Relaxed structures: H4CoO2Br2

One point defect at a time was put into H4CoO2Br2: Br vacancy; O interstitial; Kr interstitial. The perfect cell has 27 atoms. Its lattice was held, and the atoms relaxed.

H4CoO2Br2 (C2/m), spin-polarized, relaxed in PBEsol:
{"group": "C2/m", "cell": {"a": 9.02, "b": 8.35, "c": 3.713, "beta": 112.35}, "sites": [["Br", "4i", 0.2166, 0, 0.6993], ["Co", "2a", 0, 0, 0], ["H", "8j", 0.0962, 0.3045, 0.1038], ["O", "4g", 0, 0.2349, 0]]}

A neutral Kr interstitial in H4CoO2Br2 (C2/m), 27-atom cell, spin-polarized, relaxed in PBEsol:
28
Lattice="-5.6511 -4.1751 3.8636 5.6511 -4.1751 -3.8636 2.19 4.1751 6.7248" pbc="T T T"
H 0.965 -5.791 -0.24
H 0.689 -2.627 0.25
O -0.147 -2.102 0.199
Br 2.441 -4.075 0.693
H 3.319 -1.049 0.692
H 4.82 -0.956 1.177
O 3.883 -0.895 1.484
Kr -0.531 -5.19 1.849
Br 1.002 0.037 2.266
Br -3.503 -4.572 2.684
H 3.585 -1.758 2.651
H -1.942 -2.922 3.189
O 3.423 -2.459 3.39
O -1.159 -2.344 3.377
Co -1.13 -0.407 3.372
H -0.45 -2.897 3.795
Br 5.648 0.113 4.048
H 3.117 -2.122 4.27
Br 1.17 -4.417 4.436
Br -0.026 -0.095 5.617
O 2.523 -2.154 5.943
H 1.683 -1.619 5.917
H 1.382 1.538 6.415
H -3.056 -2.658 6.603
O -2.216 -2.133 6.641
Co 2.176 4.078 6.694
Co -2.246 -0.153 6.979
H -1.565 -2.684 7.148
